Relaxed structures: WMo3S2Se6

One point defect at a time was put into WMo3S2Se6: S vacancy (next to 1 Mo and 2 W); Se-on-S antisite (next to 2 Mo and 1 W); Se vacancy (site 1 of 6). The perfect cell has 24 atoms. Its lattice was held, and the atoms relaxed.

A neutral S vacancy (next to 1 Mo and 2 W) in WMo3S2Se6 (Pm), 24-atom cell, relaxed in r2SCAN+rVV10:
23
Lattice="-5.6591 3.2696 -0.0004 5.6591 3.2696 0.0004 -0.0013 -3.2696 -13.0066" pbc="T T T"
Se 0.948 -1.635 -11.444
Se 0.983 1.635 -11.44
S -1.9 -0.035 -11.245
S 3.759 0.035 -11.245
W -3.774 0.036 -9.762
W 1.885 -0.036 -9.762
Mo -0.952 1.635 -9.756
Mo -0.901 -1.635 -9.741
S 0.946 1.635 -8.273
Se -1.885 0.016 -8.058
Se -1.885 3.254 -8.058
Se 1.875 -0.001 -4.925
Se -0.945 1.635 -4.925
Se 4.716 1.635 -4.923
Se 1.875 3.271 -4.925
Mo 0.937 1.635 -3.252
Mo -1.892 3.269 -3.259
Mo 3.767 3.27 -3.259
Mo 0.938 4.904 -3.249
Se -0.953 1.635 -1.585
Se -3.774 3.271 -1.585
Se 1.885 3.268 -1.585
Se -0.954 4.904 -1.583

A neutral S vacancy (next to 1 Mo and 2 W) in WMo3S2Se6 (Pm), 24-atom cell, relaxed in rVV10:
23
Lattice="-5.7437 3.3173 -0.0002 5.7437 3.3173 0.0002 -0.0007 -3.3173 -13.0274" pbc="T T T"
Se 0.959 -1.659 -11.493
Se 0.994 1.659 -11.484
S -1.931 -0.033 -11.276
S 3.813 0.033 -11.275
Mo -0.914 -1.659 -9.755
W -3.835 0.04 -9.774
W 1.909 -0.04 -9.773
Mo -0.969 1.659 -9.767
S 0.959 1.659 -8.267
Se -1.914 0.015 -8.04
Se -1.914 3.303 -8.04
Se 1.905 -0.001 -4.963
Se -0.956 1.659 -4.962
Se 4.79 1.659 -4.96
Se 1.905 3.319 -4.963
Mo 0.954 1.659 -3.258
Mo -1.918 3.317 -3.266
Mo 3.826 3.318 -3.266
Mo 0.954 4.976 -3.255
Se -0.966 1.659 -1.561
Se -3.827 3.319 -1.561
Se 1.917 3.316 -1.561
Se -0.967 4.976 -1.559

A neutral Se-on-S antisite (next to 2 Mo and 1 W) in WMo3S2Se6 (Pm), 24-atom cell, relaxed in r2SCAN+rVV10:
24
Lattice="-5.6591 3.2696 -0.0004 5.6591 3.2696 0.0004 -0.0013 -3.2696 -13.0066" pbc="T T T"
Se 0.945 -1.635 -11.427
Se 3.77 0 -11.397
Se 0.945 1.635 -11.427
S -1.895 0 -11.237
Mo -0.941 -1.619 -9.734
W -3.767 0 -9.734
W 1.874 0 -9.732
Mo -0.941 1.619 -9.734
S -4.713 1.633 -8.227
S 0.946 1.637 -8.227
Se -1.886 3.27 -8.065
Se -1.889 0 -8.032
Se 1.882 0 -4.931
Se -0.94 1.635 -4.928
Se 4.719 1.635 -4.927
Se 1.882 3.27 -4.928
Mo 0.943 1.634 -3.256
Mo -1.888 3.27 -3.263
Mo 3.772 3.27 -3.26
Mo 0.943 4.905 -3.256
Se -0.947 1.637 -1.589
Se -3.769 3.27 -1.588
Se 1.887 3.27 -1.59
Se -0.947 4.902 -1.589

A neutral Se-on-S antisite (next to 2 Mo and 1 W) in WMo3S2Se6 (Pm), 24-atom cell, relaxed in rVV10:
24
Lattice="-5.7437 3.3173 -0.0002 5.7437 3.3173 0.0002 -0.0007 -3.3173 -13.0274" pbc="T T T"
Se 0.959 -1.659 -11.473
Se 0.959 1.659 -11.473
Se 3.826 0 -11.441
S -1.925 0 -11.27
Mo -0.955 -1.641 -9.749
W -3.823 0 -9.747
W 1.901 0 -9.746
Mo -0.955 1.641 -9.749
S -4.784 1.656 -8.222
S 0.96 1.661 -8.222
Se -1.917 0 -8.015
Se -1.913 3.317 -8.05
Se 1.91 0 -4.967
Se -0.952 1.658 -4.963
Se 4.791 1.659 -4.963
Se 1.91 3.317 -4.964
Mo 0.958 1.657 -3.261
Mo -1.916 3.317 -3.269
Mo 3.829 3.317 -3.266
Mo 0.958 4.977 -3.261
Se -0.961 1.662 -1.565
Se -3.824 3.317 -1.563
Se 1.916 3.317 -1.566
Se -0.961 4.973 -1.565

A neutral Se vacancy (site 1 of 6) in WMo3S2Se6 (Pm), 24-atom cell, relaxed in r2SCAN+rVV10:
23
Lattice="-5.6591 3.2696 -0.0004 5.6591 3.2696 0.0004 -0.0013 -3.2696 -13.0066" pbc="T T T"
Se 0.972 -1.64 -11.466
Se 0.972 1.64 -11.466
S -1.871 0 -11.273
S 3.789 0 -11.277
Mo -0.926 -1.635 -9.771
W -3.741 0 -9.768
W 1.917 0 -9.774
Mo -0.926 1.635 -9.771
S -4.689 1.636 -8.27
S 0.97 1.634 -8.269
Se -1.859 0 -8.071
Se -1.863 3.27 -8.075
Se 1.855 0 -4.931
Se 4.708 1.606 -4.886
Se -0.951 1.664 -4.886
Se 1.824 3.27 -4.889
Mo 0.944 1.586 -3.241
Mo -1.972 3.27 -3.244
Mo 3.746 3.27 -3.236
Mo 0.944 4.953 -3.241
Se -0.979 1.63 -1.571
Se 1.869 3.27 -1.576
Se -0.979 4.91 -1.571

A neutral Se vacancy (site 1 of 6) in WMo3S2Se6 (Pm), 24-atom cell, relaxed in rVV10:
23
Lattice="-5.7437 3.3173 -0.0002 5.7437 3.3173 0.0002 -0.0007 -3.3173 -13.0274" pbc="T T T"
Se 0.984 -1.665 -11.516
Se 0.984 1.665 -11.516
S -1.901 0 -11.309
S 3.843 0 -11.312
Mo -0.942 -1.659 -9.789
W -3.798 0 -9.784
W 1.944 0 -9.791
Mo -0.942 1.659 -9.789
S -4.762 1.66 -8.268
S 0.981 1.658 -8.268
Se -1.888 0 -8.056
Se -1.892 3.317 -8.06
Se 1.885 0 -4.968
Se 4.781 1.631 -4.916
Se -0.963 1.687 -4.916
Se 1.856 3.317 -4.92
Mo 0.963 1.606 -3.242
Mo -2.003 3.317 -3.244
Mo 3.805 3.317 -3.235
Mo 0.963 5.029 -3.242
Se -0.99 1.655 -1.541
Se 1.9 3.317 -1.547
Se -0.99 4.98 -1.541
